Computed properties of BaSrF2ClI (P4mm)

BaSrF2ClI was built from Ba2F2BrI (P4mm) by replacing Br by Cl, then making a 1 + 1 superlattice of Ba and Sr (100) planes (on the ordered crystal's own axes).

PBEsol: plane-wave DFT (VASP), gave the structure
PBE0@PBE: hybrid DFT (GPAW), at the PBEsol geometry
PET-MAD-S 1.6: machine-learned potential, relaxed for itself
GLLB-SC: DFT with a model potential (GPAW), at the PBEsol geometry

Computing times, on virtual CPUs of a shared Intel Xeon (Granite Rapids) server
Method | k-points | One run
PBEsol (VASP) | 6×6×3 | not given
GLLB-SC (GPAW) | 6×6×3 | 2.1 min on 1 CPU
PBE0@PBE (GPAW) | 4×4×2 | 1.7 min on 2 CPUs
PET-MAD-S 1.6 | n/a | under 1 s on 1 CPU
One run is the wall time to compute the 6-atom cell from scratch, at fixed geometry with those k-points, plus any analysis of its bands, orbitals and charges, which differs between methods.

Spin-orbit coupling is left out of the properties listed below, though the crystal holds I. The formation energy's elemental references include the I2 molecule.

The crystal is tetragonal, P4mm (No. 99), with a = 4.286 Å, c = 8.077 Å. Its sites are F 2c (0, 1/2, 0.999); Cl 1b (1/2, 1/2, 0.313); I 1a (0, 0, 0.643); Sr 1b (1/2, 1/2, 0.849); Ba 1a (0, 0, 0.198). Sr has 4 F at 2.46 and 4 I at 3.46 Å.

At 0 K, PET-MAD-S 1.6 finds no imaginary vibration in a supercell of 24 atoms.

Property | Method and value
Band gap (eV) | PBEsol gives 4.20, PBE0@PBE gives 6.15, GLLB-SC gives 7.36
Formation energy (eV/atom) | PBEsol gives −3.130, PET-MAD-S 1.6 gives −3.450
Volume per atom (Å³) | PBEsol gives 24.73, PET-MAD-S 1.6 gives 25.38
Bulk modulus (GPa) | PET-MAD-S 1.6 gives 31
Harmonic-mean electron mass (m_e) | PBEsol gives 0.566, GLLB-SC gives 0.537

In PBEsol the gap is nearly direct; the valence edge is mainly I p; the conduction edge is mainly Ba d.